Relaxed structures: Be4NiSi

One point defect at a time was put into Be4NiSi: Be vacancy; Ni-on-Be antisite; Be-on-Ni antisite. The perfect cell has 24 atoms. Its lattice was held, and the atoms relaxed.

A neutral Be vacancy in Be4NiSi (F-43m), 24-atom cell, relaxed in PBEsol (VASP):
{"group": "R3m", "cell": {"a": 8.386, "c": 10.271}, "sites": [["Be", "9b", 0.0827, 0.1654, 0.535], ["Be", "9b", 0.167, 0.334, 0.7089], ["Be", "9b", 0.1673, 0.0837, 0.2151], ["Be", "18c", 0.0007, 0.2508, 0.8741], ["Ni", "3a", 0, 0, 0.7511], ["Ni", "9b", 0.0092, 0.5046, 0.7503], ["Si", "3a", 0, 0, 0.0056], ["Si", "9b", 0.004, 0.502, 0.9984]]}

A neutral Ni-on-Be antisite in Be4NiSi (F-43m), 24-atom cell, relaxed in PBEsol (VASP):
{"group": "R3m", "cell": {"a": 8.386, "c": 10.271}, "sites": [["Be", "9b", 0.0013, 0.5006, 0.3754], ["Be", "9b", 0.0834, 0.1667, 0.5448], ["Be", "9b", 0.1697, 0.0849, 0.2044], ["Be", "18c", 0.0001, 0.25, 0.8743], ["Ni", "3a", 0, 0, 0.3734], ["Ni", "3a", 0, 0, 0.7524], ["Ni", "9b", 0.0153, 0.5076, 0.7504], ["Si", "3a", 0, 0, 0.9994], ["Si", "9b", 0.0091, 0.5045, 0.0013]]}

A neutral Be-on-Ni antisite in Be4NiSi (F-43m), 24-atom cell, relaxed in PBEsol (VASP):
{"group": "P-43m", "cell": {"a": 5.93}, "sites": [["Be", "1a", 0, 0, 0], ["Be", "4e", 0.3742, 0.3742, 0.3742], ["Be", "12i", 0.1249, 0.1249, 0.3735], ["Ni", "3c", 0, 0.5, 0.5], ["Si", "4e", 0.2551, 0.2551, 0.7449]]}
